Relaxed structures: CoIr2NiSi4

In CoIr2NiSi4 at 12 GPa, every Ni atom was replaced by Ge, Ru or Pd. Each began in the structure of CoIr2NiSi4, and the atoms and the lattice relaxed at 12 GPa within its symmetry.

CoIr2NiSi4 (Pm), at 12 GPa, relaxed in r2SCAN (VASP):
{"group": "Pm", "cell": {"a": 5.372, "b": 2.988, "c": 6.128, "beta": 90.91}, "sites": [["Co", "1b", 0.4949, 0.5, 0.6954], ["Ir", "1a", 0.0017, 0, 0.2025], ["Ir", "1b", 0.9967, 0.5, 0.7989], ["Ni", "1a", 0.5048, 0, 0.3058], ["Si", "1a", 0.2009, 0, 0.5576], ["Si", "1a", 0.669, 0, 0.9324], ["Si", "1b", 0.3295, 0.5, 0.0606], ["Si", "1b", 0.8025, 0.5, 0.4467]]}

CoIr2GeSi4 (Pm), at 12 GPa, relaxed in PBE (VASP):
{"group": "Pm", "cell": {"a": 5.234, "b": 3.519, "c": 5.891, "beta": 91.34}, "sites": [["Co", "1b", 0.4917, 0.5, 0.3153], ["Ge", "1a", 0.5099, 0, 0.687], ["Ir", "1a", 0.9899, 0, 0.7957], ["Ir", "1b", 0.9869, 0.5, 0.1874], ["Si", "1a", 0.1788, 0, 0.4011], ["Si", "1a", 0.6657, 0, 0.1113], ["Si", "1b", 0.3297, 0.5, 0.9393], ["Si", "1b", 0.8474, 0.5, 0.563]]}

CoIr2RuSi4 (Pm), at 12 GPa, spin-polarized, relaxed in PBE (VASP):
{"group": "Pm", "cell": {"a": 5.554, "b": 2.929, "c": 6.288, "beta": 90.69}, "sites": [["Co", "1b", 0.4949, 0.5, 0.7042], ["Ir", "1a", 0.0048, 0, 0.2014], ["Ir", "1b", 0.9943, 0.5, 0.7954], ["Ru", "1a", 0.5058, 0, 0.3039], ["Si", "1a", 0.1996, 0, 0.5551], ["Si", "1a", 0.6716, 0, 0.94], ["Si", "1b", 0.3237, 0.5, 0.0481], ["Si", "1b", 0.8053, 0.5, 0.4518]]}

CoIr2PdSi4 (Pm), at 12 GPa, relaxed in PBE (VASP):
{"group": "Pm", "cell": {"a": 5.369, "b": 3.229, "c": 6.11, "beta": 90.1}, "sites": [["Co", "1b", 0.494, 0.5, 0.706], ["Ir", "1a", 0.003, 0, 0.1981], ["Ir", "1b", 0.9933, 0.5, 0.7976], ["Pd", "1a", 0.5054, 0, 0.31], ["Si", "1a", 0.1873, 0, 0.5732], ["Si", "1a", 0.6737, 0, 0.918], ["Si", "1b", 0.321, 0.5, 0.0556], ["Si", "1b", 0.8222, 0.5, 0.4416]]}

CoIr2PdSi4 (Pm), at 12 GPa, relaxed in r2SCAN (VASP):
{"group": "Pm", "cell": {"a": 5.338, "b": 3.218, "c": 6.082, "beta": 90.05}, "sites": [["Co", "1b", 0.495, 0.5, 0.7074], ["Ir", "1a", 0.0025, 0, 0.1982], ["Ir", "1b", 0.9942, 0.5, 0.7966], ["Pd", "1a", 0.5047, 0, 0.3102], ["Si", "1a", 0.1861, 0, 0.5729], ["Si", "1a", 0.6734, 0, 0.9181], ["Si", "1b", 0.3215, 0.5, 0.0553], ["Si", "1b", 0.8225, 0.5, 0.4414]]}
